Relaxed structures: KTlPb2Br6

In KTlPb2Br6, one Br atom in 18 (site 1 of 2) was replaced by S, Cl or Te. All runs used one cell of 30 atoms, in which the atoms and the lattice relaxed.

S substituting for Br (site 1 of 2) in KTlPb2Br6 (R3), 1 in 18, spin-polarized, relaxed in HSE06:
30
Lattice="4.0041 6.9692 -0.0256 3.9944 -6.9636 0.0048 0.0529 0.0452 -20.6894" pbc="T T T"
K 0.092 0.039 -20.61
Pb 4.095 2.389 -19.772
Br 5.783 0.468 -18.17
Br 1.6 1.851 -18.151
Br 4.878 4.794 -18.171
Tl 4.071 -2.271 -17.154
Pb 4.062 -6.86 -16.229
Br 3.227 -4.412 -14.763
Br 2.678 -0.406 -14.694
Br 6.382 -1.879 -14.639
K 4.118 2.403 -13.839
Pb 4.108 -2.131 -12.712
S 5.054 0.224 -11.38
Br 1.608 2.372 -11.44
Br 5.292 4.44 -11.38
Tl 7.549 -0.09 -10.464
Pb 3.999 2.155 -9.629
Br 2.305 0.212 -8.094
Br 6.622 1.892 -8.051
Br 3.036 4.885 -8.096
K 3.996 -2.32 -6.907
Pb 4.022 6.957 -6.134
Br 4.854 -4.526 -4.498
Br 1.682 -1.956 -4.492
Br 5.511 -0.494 -4.501
Tl 4.025 2.31 -3.422
Pb 4.023 -2.322 -2.59
Br 3.158 0.114 -0.993
Br 6.386 2.667 -0.994
Br 2.57 4.196 -0.997

S substituting for Br (site 1 of 2) in KTlPb2Br6 (R3), 1 in 18, spin-polarized, relaxed in PBEsol:
30
Lattice="3.9407 6.8449 -0.0278 3.9346 -6.8413 0.0075 0.0519 0.0524 -20.3306" pbc="T T T"
K 0.088 0.045 -20.224
Pb 4.026 2.346 -19.406
Br 5.671 0.431 -17.846
Br 1.554 1.854 -17.829
Br 4.838 4.719 -17.839
Tl 4.011 -2.23 -16.802
Pb 3.998 -6.74 -15.915
Br 3.205 -4.307 -14.474
Br 6.273 -1.86 -14.389
Br 2.629 -0.408 -14.435
K 4.072 2.348 -13.631
Pb 4.057 -2.056 -12.43
Br 1.559 2.287 -11.284
S 5.057 0.27 -11.236
Br 5.18 4.375 -11.205
Tl 7.532 -0.031 -10.223
Pb 3.953 2.108 -9.503
Br 2.197 0.152 -8.058
Br 2.964 4.788 -7.974
Br 6.519 1.879 -7.911
K 3.926 -2.257 -6.787
Pb 3.943 6.822 -6.022
Br 4.828 -4.439 -4.448
Br 1.634 -1.962 -4.427
Br 5.389 -0.437 -4.437
Tl 3.952 2.276 -3.31
Pb 3.959 -2.288 -2.548
Br 3.096 0.114 -0.979
Br 6.281 2.605 -0.988
Br 2.53 4.126 -0.983

S substituting for Br (site 1 of 2) in KTlPb2Br6 (R3), 1 in 18, spin-polarized, relaxed in r2SCAN:
30
Lattice="3.9941 6.9483 -0.0266 3.9931 -6.9477 0.0038 0.0589 0.0457 -20.4133" pbc="T T T"
K 0.101 0.036 -20.301
Pb 4.095 2.374 -19.487
Br 5.773 0.46 -17.902
Br 1.617 1.846 -17.876
Br 4.872 4.764 -17.885
Tl 4.073 -2.276 -16.949
Pb 4.062 -6.844 -15.957
Br 3.23 -4.38 -14.552
Br 2.692 -0.42 -14.498
Br 6.364 -1.891 -14.437
K 4.114 2.391 -13.726
Pb 4.112 -2.1 -12.488
S 5.088 0.277 -11.285
Br 1.615 2.318 -11.337
Br 5.252 4.421 -11.268
Tl 7.599 -0.051 -10.348
Pb 4.004 2.141 -9.517
Br 2.278 0.144 -8.057
Br 6.637 1.92 -7.963
Br 2.976 4.873 -8.014
K 3.985 -2.307 -6.791
Pb 4.003 6.927 -6.067
Br 4.871 -4.525 -4.443
Br 1.661 -1.96 -4.423
Br 5.496 -0.466 -4.439
Tl 4.013 2.305 -3.369
Pb 4.021 -2.323 -2.54
Br 3.135 0.101 -0.966
Br 6.392 2.639 -0.97
Br 2.567 4.201 -0.969

Cl substituting for Br (site 1 of 2) in KTlPb2Br6 (R3), 1 in 18, relaxed in HSE06:
30
Lattice="4.0487 6.9818 -0.0319 4.0627 -6.9899 0.0243 0.0193 0.0829 -20.6181" pbc="T T T"
K 0.034 0.089 -20.605
Pb 4.085 2.414 -19.73
Br 1.547 1.913 -18.151
Br 4.913 4.87 -18.165
Br 5.816 0.485 -18.149
Tl 4.09 -2.234 -17.134
Pb 4.091 -6.881 -16.231
Br 3.222 -4.398 -14.686
Br 6.452 -1.875 -14.667
Br 2.617 -0.377 -14.708
K 4.106 2.403 -13.733
Pb 4.091 -2.184 -12.78
Cl 4.842 0.251 -11.364
Br 1.715 2.749 -11.321
Br 5.591 4.189 -11.276
Tl 8.012 0.016 -10.387
Pb 4.043 2.29 -9.482
Br 2.316 0.28 -7.976
Br 3.123 4.78 -7.953
Br 6.627 1.824 -7.9
K 4.045 -2.347 -6.899
Pb 4.048 6.952 -6.053
Br 4.905 -4.552 -4.442
Br 1.738 -1.959 -4.44
Br 5.57 -0.526 -4.449
Tl 4.057 2.315 -3.449
Pb 4.069 -2.345 -2.555
Br 3.173 0.124 -1
Br 6.414 2.649 -1.018
Br 2.594 4.186 -1.013

Cl substituting for Br (site 1 of 2) in KTlPb2Br6 (R3), 1 in 18, relaxed in PBEsol:
30
Lattice="3.9848 6.8703 -0.0324 3.9999 -6.879 0.0251 0.0185 0.0849 -20.2455" pbc="T T T"
K 0.031 0.094 -20.232
Pb 4.019 2.377 -19.351
Br 4.885 4.808 -17.851
Br 5.707 0.432 -17.832
Br 1.488 1.919 -17.832
Tl 4.026 -2.199 -16.785
Pb 4.027 -6.773 -15.929
Br 2.586 -0.372 -14.452
Br 3.163 -4.319 -14.423
Br 6.342 -1.876 -14.426
K 4.043 2.362 -13.48
Pb 4.033 -2.151 -12.525
Cl 4.819 0.261 -11.171
Br 1.671 2.658 -11.13
Br 5.478 4.159 -11.074
Tl 7.883 0.022 -10.162
Pb 3.985 2.258 -9.303
Br 2.267 0.261 -7.85
Br 6.534 1.805 -7.761
Br 3.062 4.722 -7.83
K 3.983 -2.302 -6.774
Pb 3.989 6.843 -5.922
Br 4.879 -4.466 -4.375
Br 1.697 -1.969 -4.369
Br 5.454 -0.48 -4.375
Tl 3.995 2.281 -3.35
Pb 4.008 -2.306 -2.502
Br 3.11 0.137 -0.998
Br 6.305 2.594 -1.011
Br 2.567 4.123 -1.006

Cl substituting for Br (site 1 of 2) in KTlPb2Br6 (R3), 1 in 18, relaxed in r2SCAN:
30
Lattice="4.0404 6.9669 -0.0334 4.0569 -6.9764 0.0254 0.0208 0.0876 -20.3368" pbc="T T T"
K 0.037 0.095 -20.323
Pb 4.08 2.413 -19.447
Br 5.8 0.473 -17.896
Br 1.538 1.929 -17.896
Br 4.925 4.866 -17.913
Tl 4.086 -2.225 -16.917
Pb 4.089 -6.864 -15.982
Br 3.202 -4.38 -14.481
Br 6.447 -1.888 -14.466
Br 2.626 -0.364 -14.504
K 4.101 2.403 -13.556
Pb 4.087 -2.177 -12.58
Cl 4.86 0.267 -11.216
Br 1.706 2.716 -11.174
Br 5.572 4.197 -11.115
Tl 7.985 0.02 -10.284
Pb 4.035 2.287 -9.332
Br 2.312 0.25 -7.888
Br 3.087 4.782 -7.859
Br 6.63 1.836 -7.8
K 4.035 -2.34 -6.807
Pb 4.043 6.937 -5.965
Br 4.919 -4.54 -4.383
Br 1.728 -1.97 -4.378
Br 5.553 -0.51 -4.386
Tl 4.051 2.309 -3.424
Pb 4.066 -2.341 -2.501
Br 3.146 0.128 -0.99
Br 6.409 2.621 -1.009
Br 2.604 4.193 -1.003

Te substituting for Br (site 1 of 2) in KTlPb2Br6 (R3), 1 in 18, spin-polarized, relaxed in HSE06:
30
Lattice="4.0381 7.0518 0.0605 4.0304 -7.0472 -0.0719 0.0297 -0.1951 -20.7777" pbc="T T T"
K 0.043 -0.198 -20.775
Pb 4.084 2.155 -19.868
Br 5.785 0.185 -18.329
Br 1.538 1.615 -18.296
Br 4.882 4.608 -18.269
Tl 4.059 -2.559 -17.363
Pb 4.086 6.847 -16.366
Br 3.175 -4.802 -14.976
Br 6.389 -2.226 -14.887
Br 2.65 -0.693 -14.9
K 4.079 2.164 -13.938
Pb 4.091 -2.603 -13.011
Br 1.74 2.358 -11.484
Br 5.435 4.218 -11.4
Te 4.959 -0.138 -11.195
Tl 7.985 -0.131 -10.267
Pb 4.082 2.32 -9.494
Br 2.248 0.291 -8.021
Br 6.652 1.945 -7.948
Br 3.186 4.875 -7.771
K 4.03 -2.295 -6.961
Pb 4.014 -7.018 -6.068
Br 4.855 -4.507 -4.497
Br 1.702 -1.916 -4.466
Br 5.495 -0.46 -4.48
Tl 4.03 2.393 -3.417
Pb 4.043 -2.323 -2.592
Br 3.169 0.161 -1.004
Br 6.4 2.702 -0.979
Br 2.594 4.251 -0.974

Te substituting for Br (site 1 of 2) in KTlPb2Br6 (R3), 1 in 18, spin-polarized, relaxed in PBEsol:
30
Lattice="3.9656 6.9298 0.0494 3.9574 -6.9249 -0.0602 0.0283 -0.1621 -20.3919" pbc="T T T"
K 0.039 -0.168 -20.344
Pb 4.003 2.149 -19.47
Br 5.659 0.187 -17.961
Br 1.492 1.65 -17.934
Br 4.813 4.552 -17.901
Tl 3.981 -2.485 -16.976
Pb 4 6.761 -16.021
Br 3.139 -4.647 -14.684
Br 6.234 -2.143 -14.597
Br 2.604 -0.661 -14.579
K 4.002 2.19 -13.78
Pb 4 -2.503 -12.661
Br 1.692 2.22 -11.307
Te 5.043 0.011 -11.161
Br 5.241 4.242 -11.217
Tl 7.851 -0.145 -10.064
Pb 3.995 2.234 -9.347
Br 2.213 0.237 -7.907
Br 6.573 1.909 -7.839
Br 3.115 4.797 -7.681
K 3.962 -2.273 -6.816
Pb 3.933 -6.894 -5.937
Br 4.818 -4.432 -4.422
Br 1.652 -1.941 -4.4
Br 5.357 -0.414 -4.417
Tl 3.96 2.349 -3.305
Pb 3.962 -2.284 -2.533
Br 3.096 0.159 -0.99
Br 6.288 2.637 -0.968
Br 2.56 4.186 -0.962

Te substituting for Br (site 1 of 2) in KTlPb2Br6 (R3), 1 in 18, spin-polarized, relaxed in r2SCAN:
30
Lattice="4.0292 7.0311 0.0595 4.0236 -7.0277 -0.0714 0.0316 -0.1949 -20.5057" pbc="T T T"
K 0.045 -0.199 -20.484
Pb 4.074 2.148 -19.586
Br 5.771 0.182 -18.067
Br 1.535 1.621 -18.037
Br 4.869 4.588 -17.999
Tl 4.05 -2.549 -17.169
Pb 4.073 6.829 -16.106
Br 3.16 -4.755 -14.793
Br 6.354 -2.233 -14.711
Br 2.665 -0.681 -14.696
K 4.071 2.181 -13.824
Pb 4.075 -2.587 -12.8
Br 1.736 2.292 -11.361
Br 5.371 4.245 -11.281
Te 5.032 -0.089 -11.125
Tl 7.98 -0.146 -10.149
Pb 4.073 2.287 -9.37
Br 2.258 0.266 -7.911
Br 6.659 1.955 -7.848
Br 3.166 4.841 -7.674
K 4.029 -2.294 -6.86
Pb 4.003 -7.001 -5.976
Br 4.865 -4.505 -4.433
Br 1.692 -1.931 -4.399
Br 5.472 -0.445 -4.416
Tl 4.023 2.385 -3.385
Pb 4.032 -2.321 -2.531
Br 3.142 0.155 -0.985
Br 6.397 2.671 -0.961
Br 2.603 4.254 -0.957
